Computed properties of K2UO4 (Cmmm)

This crystal was built from Na2UO4 (Cmmm) by replacing Na by K.

The geometry is from r2SCAN (our DFT code, 500 eV cutoff) under symmetry constraints. Values from the hybrid HSE06 (our DFT code), PBEsol (our DFT code) and the machine-learned potential MACE-MPA-0 follow a separate relaxation.

Computing times, on virtual CPUs of a shared AMD EPYC server
Method | k-points | One run
r2SCAN (our DFT code) | 4×4×7 | 48 s on 1 CPU
r2SCAN (VASP) | 4×4×7 | not given
PBEsol (our DFT code) | 4×4×7 | 17 s on 1 CPU
r2SCAN+D3(BJ) (our DFT code) | 4×4×7 | 23 s on 1 CPU
HSE06 (our DFT code) | 4×4×7 | 3.2 min on 2 CPUs
revPBE0 (our DFT code) | 3×3×5 | 2.3 min on 1 CPU
MACE-MPA-0 | n/a | under 1 s on 1 CPU
One run is the wall time to compute the 7-atom cell from scratch, at fixed geometry with those k-points, plus any analysis of its bands, orbitals and charges, which differs between methods. Semilocal runs correct the energies, forces and stresses of revPBE0 (our DFT code) for a coarse k-mesh, and a single run's time leaves them out.

Spin-orbit coupling is left out of the properties listed below, though it is strong in a 5f shell. Spin-orbit coupling splits 5f bands by about 1 eV, so the gaps, masses and densities of states of a method without it are rough.

Property | r2SCAN | HSE06 | PBEsol | MACE-MPA-0
Band gap (eV) | 2.29 | 4.03 | 2.04 | n/a
Formation energy (eV/atom) | −2.790 | −2.737 | −2.619 | −2.751
Volume per atom (Å³) | 21.35 | 21.44 | 20.97 | 21.94
Mean static permittivity | n/a | n/a | 7.2 | n/a
Bulk modulus (GPa) | n/a | n/a | 39 | 37
Harmonic-mean hole mass (m_e) | 4.36 | n/a | 4.24 | n/a

In r2SCAN the gap is nearly direct; the valence edge is mainly O p; the conduction edge is mainly U f.

A sample of this composition has been made, with a cell that fits I4/mmm (Smith et al., 2017).

At 0 K, r2SCAN finds no imaginary vibration at the zone centre, though GAM in the program VASP finds it unstable, with imaginary vibration at the zone centre (down to 118i cm⁻¹).

The crystal is orthorhombic (Cmmm). Its primitive cell in extended XYZ format, in Å:
7
Lattice="3.9677 -5.332 0 3.9677 5.332 0 0 0 3.5316" pbc="T T T"
O 1.304 0 1.766
O 3.968 3.406 0
O 6.631 0 1.766
O 3.968 -3.406 0
K 1.984 -2.666 1.766
K 1.984 2.666 1.766
U 0 0 0

K has 6 O at 2.75 to 2.76 Å; U has 6 O at 1.93 to 2.20 Å.